Relaxed structures: TaW2MoP4

In TaW2MoP4, every W atom was replaced by Nb or Re. Each began in the structure of TaW2MoP4, and the atoms and the lattice relaxed within its symmetry.

TaW2MoP4 (P3m1), relaxed in optB86b-vdW (VASP):
{"group": "P3m1", "cell": {"a": 3.25, "c": 12.957}, "sites": [["Mo", "1a", 0, 0, 0.5038], ["P", "1b", "1/3", "2/3", 0.12], ["P", "1b", "1/3", "2/3", 0.3803], ["P", "1b", "1/3", "2/3", 0.6265], ["P", "1b", "1/3", "2/3", 0.8729], ["Ta", "1a", 0, 0, 0.2505], ["W", "1a", 0, 0, 0.7496], ["W", "1a", 0, 0, 0.9963]]}

TaW2MoP4 (P3m1), relaxed in mBEEF (VASP):
{"group": "P3m1", "cell": {"a": 3.227, "c": 12.79}, "sites": [["Mo", "1a", 0, 0, 0.5039], ["P", "1b", "1/3", "2/3", 0.1196], ["P", "1b", "1/3", "2/3", 0.3795], ["P", "1b", "1/3", "2/3", 0.6272], ["P", "1b", "1/3", "2/3", 0.8732], ["Ta", "1a", 0, 0, 0.2502], ["W", "1a", 0, 0, 0.75], ["W", "1a", 0, 0, 0.9963]]}

TaW2MoP4 (P3m1), relaxed in SCAN (VASP):
{"group": "P3m1", "cell": {"a": 3.233, "c": 12.86}, "sites": [["Mo", "1a", 0, 0, 0.5039], ["P", "1b", "1/3", "2/3", 0.1194], ["P", "1b", "1/3", "2/3", 0.3794], ["P", "1b", "1/3", "2/3", 0.6275], ["P", "1b", "1/3", "2/3", 0.8733], ["Ta", "1a", 0, 0, 0.2501], ["W", "1a", 0, 0, 0.7502], ["W", "1a", 0, 0, 0.9962]]}

TaW2MoP4 (P3m1), relaxed in LDA (SIESTA):
{"group": "P3m1", "cell": {"a": 3.212, "c": 12.818}, "sites": [["Mo", "1a", 0, 0, 0.5036], ["P", "1b", "1/3", "2/3", 0.1207], ["P", "1b", "1/3", "2/3", 0.3797], ["P", "1b", "1/3", "2/3", 0.6263], ["P", "1b", "1/3", "2/3", 0.8732], ["Ta", "1a", 0, 0, 0.2504], ["W", "1a", 0, 0, 0.7496], ["W", "1a", 0, 0, 0.9965]]}

TaNb2MoP4 (P3m1), relaxed in PBEsol (our DFT code):
{"group": "P3m1", "cell": {"a": 3.268, "c": 13.124}, "sites": [["Mo", "1a", 0, 0, 0.4999], ["Nb", "1a", 0, 0, 0.0002], ["Nb", "1a", 0, 0, 0.746], ["P", "1b", "1/3", "2/3", 0.1271], ["P", "1b", "1/3", "2/3", 0.3803], ["P", "1b", "1/3", "2/3", 0.6197], ["P", "1b", "1/3", "2/3", 0.873], ["Ta", "1a", 0, 0, 0.2539]]}

TaNb2MoP4 (P3m1), relaxed in optB86b-vdW (VASP):
{"group": "P3m1", "cell": {"a": 3.291, "c": 13.2}, "sites": [["Mo", "1a", 0, 0, 0.5], ["Nb", "1a", 0, 0, 0.0001], ["Nb", "1a", 0, 0, 0.7461], ["P", "1b", "1/3", "2/3", 0.1269], ["P", "1b", "1/3", "2/3", 0.3802], ["P", "1b", "1/3", "2/3", 0.62], ["P", "1b", "1/3", "2/3", 0.873], ["Ta", "1a", 0, 0, 0.2538]]}

TaNb2MoP4 (P3m1), relaxed in mBEEF (VASP):
{"group": "P3m1", "cell": {"a": 3.279, "c": 13.05}, "sites": [["Mo", "1a", 0, 0, 0.4995], ["Nb", "1a", 0, 0, 0.0006], ["Nb", "1a", 0, 0, 0.746], ["P", "1b", "1/3", "2/3", 0.128], ["P", "1b", "1/3", "2/3", 0.3795], ["P", "1b", "1/3", "2/3", 0.6193], ["P", "1b", "1/3", "2/3", 0.8732], ["Ta", "1a", 0, 0, 0.254]]}

TaNb2MoP4 (P3m1), relaxed in SCAN (VASP):
{"group": "P3m1", "cell": {"a": 3.297, "c": 13.149}, "sites": [["Mo", "1a", 0, 0, 0.4988], ["Nb", "1a", 0, 0, 0.0011], ["Nb", "1a", 0, 0, 0.7455], ["P", "1b", "1/3", "2/3", 0.1294], ["P", "1b", "1/3", "2/3", 0.3793], ["P", "1b", "1/3", "2/3", 0.618], ["P", "1b", "1/3", "2/3", 0.8734], ["Ta", "1a", 0, 0, 0.2545]]}

TaNb2MoP4 (P3m1), relaxed in HISS (our DFT code):
{"group": "P3m1", "cell": {"a": 3.268, "c": 13.061}, "sites": [["Mo", "1a", 0, 0, 0.4999], ["Nb", "1a", 0, 0, 0], ["Nb", "1a", 0, 0, 0.7458], ["P", "1b", "1/3", "2/3", 0.127], ["P", "1b", "1/3", "2/3", 0.3813], ["P", "1b", "1/3", "2/3", 0.6191], ["P", "1b", "1/3", "2/3", 0.8728], ["Ta", "1a", 0, 0, 0.254]]}

TaNb2MoP4 (P3m1), relaxed in HSE06 (our DFT code):
{"group": "P3m1", "cell": {"a": 3.278, "c": 13.106}, "sites": [["Mo", "1a", 0, 0, 0.5], ["Nb", "1a", 0, 0, 0.7458], ["Nb", "1a", 0, 0, 0], ["P", "1b", "1/3", "2/3", 0.1269], ["P", "1b", "1/3", "2/3", 0.3812], ["P", "1b", "1/3", "2/3", 0.6194], ["P", "1b", "1/3", "2/3", 0.8728], ["Ta", "1a", 0, 0, 0.254]]}

TaNb2MoP4 (P3m1), relaxed in LDA (SIESTA):
{"group": "P3m1", "cell": {"a": 3.253, "c": 13.069}, "sites": [["Mo", "1a", 0, 0, 0.4996], ["Nb", "1a", 0, 0, 0.0004], ["Nb", "1a", 0, 0, 0.7461], ["P", "1b", "1/3", "2/3", 0.1275], ["P", "1b", "1/3", "2/3", 0.3796], ["P", "1b", "1/3", "2/3", 0.6197], ["P", "1b", "1/3", "2/3", 0.8731], ["Ta", "1a", 0, 0, 0.2539]]}

TaRe2MoP4 (P3m1), relaxed in PBEsol (our DFT code):
{"group": "P3m1", "cell": {"a": 3.251, "c": 12.523}, "sites": [["Mo", "1a", 0, 0, 0.5077], ["P", "1b", "1/3", "2/3", 0.1175], ["P", "1b", "1/3", "2/3", 0.3806], ["P", "1b", "1/3", "2/3", 0.6298], ["P", "1b", "1/3", "2/3", 0.873], ["Re", "1a", 0, 0, 0.7529], ["Re", "1a", 0, 0, 0.9917], ["Ta", "1a", 0, 0, 0.2468]]}

TaRe2MoP4 (P3m1), relaxed in optB86b-vdW (VASP):
{"group": "P3m1", "cell": {"a": 3.277, "c": 12.622}, "sites": [["Mo", "1a", 0, 0, 0.5075], ["P", "1b", "1/3", "2/3", 0.118], ["P", "1b", "1/3", "2/3", 0.3806], ["P", "1b", "1/3", "2/3", 0.6293], ["P", "1b", "1/3", "2/3", 0.873], ["Re", "1a", 0, 0, 0.7528], ["Re", "1a", 0, 0, 0.9918], ["Ta", "1a", 0, 0, 0.2469]]}

TaRe2MoP4 (P3m1), relaxed in mBEEF (VASP):
{"group": "P3m1", "cell": {"a": 3.255, "c": 12.412}, "sites": [["Mo", "1a", 0, 0, 0.5082], ["P", "1b", "1/3", "2/3", 0.1166], ["P", "1b", "1/3", "2/3", 0.3799], ["P", "1b", "1/3", "2/3", 0.6313], ["P", "1b", "1/3", "2/3", 0.8731], ["Re", "1a", 0, 0, 0.7537], ["Re", "1a", 0, 0, 0.9912], ["Ta", "1a", 0, 0, 0.246]]}

TaRe2MoP4 (P3m1), relaxed in SCAN (VASP):
{"group": "P3m1", "cell": {"a": 3.263, "c": 12.491}, "sites": [["Mo", "1a", 0, 0, 0.5079], ["P", "1b", "1/3", "2/3", 0.117], ["P", "1b", "1/3", "2/3", 0.3797], ["P", "1b", "1/3", "2/3", 0.6311], ["P", "1b", "1/3", "2/3", 0.8733], ["Re", "1a", 0, 0, 0.7537], ["Re", "1a", 0, 0, 0.9913], ["Ta", "1a", 0, 0, 0.246]]}

TaRe2MoP4 (P3m1), relaxed in HSE06 (our DFT code):
{"group": "P3m1", "cell": {"a": 3.248, "c": 12.533}, "sites": [["Mo", "1a", 0, 0, 0.508], ["P", "1b", "1/3", "2/3", 0.1171], ["P", "1b", "1/3", "2/3", 0.3822], ["P", "1b", "1/3", "2/3", 0.6298], ["P", "1b", "1/3", "2/3", 0.8725], ["Re", "1a", 0, 0, 0.753], ["Re", "1a", 0, 0, 0.9909], ["Ta", "1a", 0, 0, 0.2464]]}

TaNb2MoP4 (P3m1), held on the lattice of TaW2MoP4, relaxed in r2SCAN (our DFT code):
{"group": "P3m1", "cell": {"a": 3.253, "c": 12.884}, "sites": [["Mo", "1a", 0, 0, 0.4998], ["Nb", "1a", 0, 0, 0.0002], ["Nb", "1a", 0, 0, 0.746], ["P", "1b", "1/3", "2/3", 0.1272], ["P", "1b", "1/3", "2/3", 0.3801], ["P", "1b", "1/3", "2/3", 0.6197], ["P", "1b", "1/3", "2/3", 0.873], ["Ta", "1a", 0, 0, 0.2539]]}

TaNb2MoP4 (P3m1), held on the lattice of TaW2MoP4, relaxed in PBEsol (our DFT code):
{"group": "P3m1", "cell": {"a": 3.227, "c": 12.872}, "sites": [["Mo", "1a", 0, 0, 0.5], ["Nb", "1a", 0, 0, 0.0001], ["Nb", "1a", 0, 0, 0.7461], ["P", "1b", "1/3", "2/3", 0.1268], ["P", "1b", "1/3", "2/3", 0.3802], ["P", "1b", "1/3", "2/3", 0.6201], ["P", "1b", "1/3", "2/3", 0.873], ["Ta", "1a", 0, 0, 0.2538]]}

TaNb2MoP4 (P3m1), held on the lattice of TaW2MoP4, relaxed in optB86b-vdW (VASP):
{"group": "P3m1", "cell": {"a": 3.25, "c": 12.957}, "sites": [["Mo", "1a", 0, 0, 0.5001], ["Nb", "1a", 0, 0, 0.7462], ["Nb", "1a", 0, 0, 0], ["P", "1b", "1/3", "2/3", 0.1266], ["P", "1b", "1/3", "2/3", 0.3802], ["P", "1b", "1/3", "2/3", 0.6203], ["P", "1b", "1/3", "2/3", 0.873], ["Ta", "1a", 0, 0, 0.2537]]}

TaNb2MoP4 (P3m1), held on the lattice of TaW2MoP4, relaxed in mBEEF (VASP):
{"group": "P3m1", "cell": {"a": 3.227, "c": 12.791}, "sites": [["Mo", "1a", 0, 0, 0.4996], ["Nb", "1a", 0, 0, 0.0004], ["Nb", "1a", 0, 0, 0.7461], ["P", "1b", "1/3", "2/3", 0.1276], ["P", "1b", "1/3", "2/3", 0.3795], ["P", "1b", "1/3", "2/3", 0.6198], ["P", "1b", "1/3", "2/3", 0.8732], ["Ta", "1a", 0, 0, 0.2538]]}

TaNb2MoP4 (P3m1), held on the lattice of TaW2MoP4, relaxed in SCAN (VASP):
{"group": "P3m1", "cell": {"a": 3.233, "c": 12.86}, "sites": [["Mo", "1a", 0, 0, 0.4992], ["Nb", "1a", 0, 0, 0.0009], ["Nb", "1a", 0, 0, 0.7459], ["P", "1b", "1/3", "2/3", 0.1287], ["P", "1b", "1/3", "2/3", 0.3792], ["P", "1b", "1/3", "2/3", 0.6187], ["P", "1b", "1/3", "2/3", 0.8733], ["Ta", "1a", 0, 0, 0.2541]]}

TaNb2MoP4 (P3m1), held on the lattice of TaW2MoP4, relaxed in HSE06 (our DFT code):
{"group": "P3m1", "cell": {"a": 3.229, "c": 12.873}, "sites": [["Mo", "1a", 0, 0, 0.5001], ["Nb", "1a", 0, 0, 0.746], ["Nb", "1a", 0, 0, 0.9999], ["P", "1b", "1/3", "2/3", 0.1266], ["P", "1b", "1/3", "2/3", 0.3811], ["P", "1b", "1/3", "2/3", 0.6197], ["P", "1b", "1/3", "2/3", 0.8728], ["Ta", "1a", 0, 0, 0.2539]]}
